Relaxed structures: YOs2

In YOs2, every Os atom was replaced by Mg, Zn or Ru. Each began in the structure of YOs2, and the atoms and the lattice relaxed within its symmetry.

YZn2 (P63/mmc), relaxed in r2SCAN (VASP):
{"group": "P6_3/mmc", "cell": {"a": 5.497, "c": 8.616}, "sites": [["Y", "4f", "1/3", "2/3", 0.0589], ["Zn", "2a", 0, 0, 0], ["Zn", "6h", 0.1679, 0.3359, 0.75]]}

YZn2 (P63/mmc), relaxed in PBEsol (Quantum ESPRESSO):
{"group": "P6_3/mmc", "cell": {"a": 5.443, "c": 8.485}, "sites": [["Y", "4f", "1/3", "2/3", 0.0581], ["Zn", "2a", 0, 0, 0], ["Zn", "6h", 0.1679, 0.3357, 0.75]]}
